Relaxed structures: Ca3PdAl3Ge2

Films of Ca3PdAl3Ge2 with (10-10) faces were cut to different thicknesses. Each has the bulk's composition, and bare surfaces. Indices refer to the conventional cell of the ordered crystal (P-62m). The in-plane lattice was held at the bulk's, and all atoms relaxed.

The (10-10) surface of Ca3PdAl3Ge2 (P-62m), 6.0 Å film, relaxed in r2SCAN:
9
Lattice="6.9644 0 0 0 4.3705 0 0 0 18.0929" pbc="T T F"
Ca 4.976 0 6.426
Ge 0.01 2.185 6.915
Al 2.568 2.185 7.694
Ca 0.556 0 9.046
Pd 3.557 0 9.046
Al 5.155 2.185 9.046
Al 2.568 2.185 10.399
Ge 0.01 2.185 11.178
Ca 4.976 0 11.667

The (10-10) surface of Ca3PdAl3Ge2 (P-62m), 6.0 Å film, relaxed in PBEsol:
9
Lattice="6.9244 0 0 0 4.3246 0 0 0 18.0929" pbc="T T F"
Ca 4.928 0 6.45
Ge 0.012 2.162 6.912
Al 2.562 2.162 7.694
Ca 0.55 0 9.046
Pd 3.54 0 9.046
Al 5.14 2.162 9.046
Al 2.562 2.162 10.399
Ge 0.012 2.162 11.181
Ca 4.928 0 11.642

The (10-10) surface of Ca3PdAl3Ge2 (P-62m), 12.0 Å film, relaxed in r2SCAN:
18
Lattice="6.9644 0 0 0 4.3705 0 0 0 24.0892" pbc="T T F"
Ca 5.021 0 6.444
Ge 6.963 2.185 7.015
Al 2.544 2.185 7.757
Al 5.12 2.185 8.935
Ca 0.525 0 9.009
Pd 3.508 0 9.006
Al 2.695 2.185 10.461
Ge 0.009 2.185 11.078
Ca 4.956 0 11.542
Ca 1.474 0 12.547
Ge 3.491 2.185 13.011
Al 6.177 2.185 13.628
Pd 0.026 0 15.084
Ca 4.007 0 15.08
Al 1.638 2.185 15.154
Al 6.026 2.185 16.332
Ge 3.48 2.185 17.074
Ca 1.538 0 17.646

The (10-10) surface of Ca3PdAl3Ge2 (P-62m), 12.0 Å film, relaxed in PBEsol:
18
Lattice="6.9244 0 0 0 4.3246 0 0 0 24.0892" pbc="T T F"
Ca 4.962 0 6.482
Ge 6.92 2.162 7.024
Al 2.534 2.162 7.767
Ca 0.524 0 9.022
Pd 3.491 0 9.031
Al 5.102 2.162 8.968
Al 2.681 2.162 10.473
Ge 0.013 2.162 11.071
Ca 4.934 0 11.555
Ca 1.472 0 12.534
Ge 3.475 2.162 13.018
Al 6.143 2.162 13.616
Pd 0.028 0 15.059
Ca 3.986 0 15.068
Al 1.64 2.162 15.121
Al 5.997 2.162 16.323
Ge 3.458 2.162 17.065
Ca 1.499 0 17.607

The (10-10) surface of Ca3PdAl3Ge2 (P-62m), 18.0 Å film, relaxed in r2SCAN:
27
Lattice="6.9644 0 0 0 4.3705 0 0 0 30.0856" pbc="T T F"
Ca 5.027 0 6.443
Ge 0.008 2.185 7.011
Al 2.554 2.185 7.75
Al 5.123 2.185 8.938
Ca 0.522 0 8.998
Pd 3.51 0 9.02
Al 2.686 2.185 10.454
Ge 0.003 2.185 11.056
Ca 4.975 0 11.559
Ca 1.457 0 12.513
Ge 3.485 2.185 13.023
Al 6.15 2.185 13.645
Ca 4.006 0 15.043
Pd 6.956 0 15.043
Al 1.608 2.185 15.043
Al 6.15 2.185 16.441
Ge 3.485 2.185 17.063
Ca 1.457 0 17.573
Ca 4.975 0 18.527
Ge 0.003 2.185 19.03
Al 2.686 2.185 19.631
Ca 0.522 0 21.087
Pd 3.51 0 21.065
Al 5.123 2.185 21.147
Al 2.554 2.185 22.336
Ge 0.008 2.185 23.075
Ca 5.027 0 23.642

The (10-10) surface of Ca3PdAl3Ge2 (P-62m), 18.0 Å film, relaxed in PBEsol:
27
Lattice="6.9244 0 0 0 4.3246 0 0 0 30.0856" pbc="T T F"
Ca 4.965 0 6.494
Ge 0.003 2.162 7.035
Al 2.544 2.162 7.771
Ca 0.519 0 9.026
Al 5.104 2.162 8.983
Pd 3.491 0 9.057
Al 2.672 2.162 10.479
Ge 0.003 2.162 11.068
Ca 4.95 0 11.582
Ca 1.454 0 12.519
Ge 3.469 2.162 13.037
Al 6.117 2.162 13.644
Ca 3.986 0 15.043
Pd 6.92 0 15.043
Al 1.608 2.162 15.043
Al 6.117 2.162 16.441
Ge 3.469 2.162 17.048
Ca 1.454 0 17.567
Ca 4.95 0 18.504
Ge 0.003 2.162 19.018
Al 2.672 2.162 19.606
Pd 3.491 0 21.029
Ca 0.519 0 21.06
Al 5.104 2.162 21.102
Al 2.544 2.162 22.315
Ge 0.003 2.162 23.051
Ca 4.965 0 23.592
